Relaxed structures: YVO4

A uniaxial stress strained YVO4 along [001]. Positive strain is tensile. The atoms and the rest of the lattice relaxed, so that the only stress is the imposed one.

YVO4 (I41/a), -2% uniaxial strain along [001], relaxed in r2SCAN (our DFT code):
{"group": "I4_1/a", "origin": 2, "cell": {"a": 5.056, "c": 10.979}, "sites": [["O", "16f", 0.145, 0.4977, 0.2935], ["V", "4b", 0, 0.25, 0.625], ["Y", "4a", 0, 0.25, 0.125]]}

YVO4 (I41/a), -2% uniaxial strain along [001], relaxed in PBEsol (our DFT code):
{"group": "I4_1/a", "origin": 2, "cell": {"a": 5.034, "c": 10.909}, "sites": [["O", "16f", 0.1462, 0.4968, 0.293], ["V", "4b", 0, 0.25, 0.625], ["Y", "4a", 0, 0.25, 0.125]]}

YVO4 (I41/a), -2% uniaxial strain along [001], relaxed in LDA (CP2K):
{"group": "I4_1/a", "origin": 2, "cell": {"a": 4.987, "c": 10.776}, "sites": [["O", "16f", 0.1487, 0.4964, 0.7923], ["V", "4a", 0, 0.25, 0.125], ["Y", "4b", 0, 0.25, 0.625]]}

YVO4 (I41/a), -1% uniaxial strain along [001], relaxed in r2SCAN (our DFT code):
{"group": "I4_1/a", "origin": 2, "cell": {"a": 5.042, "c": 11.091}, "sites": [["O", "16f", 0.1448, 0.4971, 0.294], ["V", "4b", 0, 0.25, 0.625], ["Y", "4a", 0, 0.25, 0.125]]}

YVO4 (I41/a), -1% uniaxial strain along [001], relaxed in PBEsol (our DFT code):
{"group": "I4_1/a", "origin": 2, "cell": {"a": 5.02, "c": 11.02}, "sites": [["O", "16f", 0.1458, 0.4961, 0.2935], ["V", "4b", 0, 0.25, 0.625], ["Y", "4a", 0, 0.25, 0.125]]}

YVO4 (I41/a), -1% uniaxial strain along [001], relaxed in LDA (CP2K):
{"group": "I4_1/a", "origin": 2, "cell": {"a": 4.973, "c": 10.885}, "sites": [["O", "16f", 0.1481, 0.4956, 0.2928], ["V", "4b", 0, 0.25, 0.625], ["Y", "4a", 0, 0.25, 0.125]]}

YVO4 (I41/a), +1% uniaxial strain along [001], relaxed in r2SCAN (our DFT code):
{"group": "I4_1/a", "origin": 2, "cell": {"a": 5.015, "c": 11.315}, "sites": [["O", "16f", 0.1446, 0.4961, 0.2951], ["V", "4b", 0, 0.25, 0.625], ["Y", "4a", 0, 0.25, 0.125]]}

YVO4 (I41/a), +1% uniaxial strain along [001], relaxed in PBEsol (our DFT code):
{"group": "I4_1/a", "origin": 2, "cell": {"a": 4.992, "c": 11.242}, "sites": [["O", "16f", 0.1454, 0.495, 0.2945], ["V", "4b", 0, 0.25, 0.625], ["Y", "4a", 0, 0.25, 0.125]]}

YVO4 (I41/a), +1% uniaxial strain along [001], relaxed in LDA (CP2K):
{"group": "I4_1/a", "origin": 2, "cell": {"a": 4.945, "c": 11.105}, "sites": [["O", "16f", 0.147, 0.4943, 0.2937], ["V", "4b", 0, 0.25, 0.625], ["Y", "4a", 0, 0.25, 0.125]]}

YVO4 (I41/a), +2% uniaxial strain along [001], relaxed in r2SCAN (our DFT code):
{"group": "I4_1/a", "origin": 2, "cell": {"a": 5.002, "c": 11.427}, "sites": [["O", "16f", 0.1446, 0.4956, 0.2956], ["V", "4b", 0, 0.25, 0.625], ["Y", "4a", 0, 0.25, 0.125]]}

YVO4 (I41/a), +2% uniaxial strain along [001], relaxed in PBEsol (our DFT code):
{"group": "I4_1/a", "origin": 2, "cell": {"a": 4.979, "c": 11.354}, "sites": [["O", "16f", 0.1453, 0.4945, 0.295], ["V", "4b", 0, 0.25, 0.625], ["Y", "4a", 0, 0.25, 0.125]]}

YVO4 (I41/a), +2% uniaxial strain along [001], relaxed in LDA (CP2K):
{"group": "I4_1/a", "origin": 2, "cell": {"a": 4.932, "c": 11.215}, "sites": [["O", "16f", 0.1467, 0.4937, 0.2942], ["V", "4b", 0, 0.25, 0.625], ["Y", "4a", 0, 0.25, 0.125]]}

YVO4 (I41/a), +2% uniaxial strain along [001], other dimensions held, relaxed in r2SCAN (our DFT code):
{"group": "I4_1/a", "origin": 2, "cell": {"a": 5.028, "c": 11.427}, "sites": [["O", "16f", 0.1439, 0.496, 0.2958], ["V", "4b", 0, 0.25, 0.625], ["Y", "4a", 0, 0.25, 0.125]]}

YVO4 (I41/a), +2% uniaxial strain along [001], other dimensions held, relaxed in PBEsol (our DFT code):
{"group": "I4_1/a", "origin": 2, "cell": {"a": 5.005, "c": 11.354}, "sites": [["O", "16f", 0.1446, 0.4948, 0.7952], ["V", "4a", 0, 0.25, 0.125], ["Y", "4b", 0, 0.25, 0.625]]}

YVO4 (I41/a), +2% uniaxial strain along [001], other dimensions held, relaxed in LDA (CP2K):
{"group": "I4_1/a", "origin": 2, "cell": {"a": 4.959, "c": 11.215}, "sites": [["O", "16f", 0.1459, 0.4939, 0.2944], ["V", "4b", 0, 0.25, 0.625], ["Y", "4a", 0, 0.25, 0.125]]}
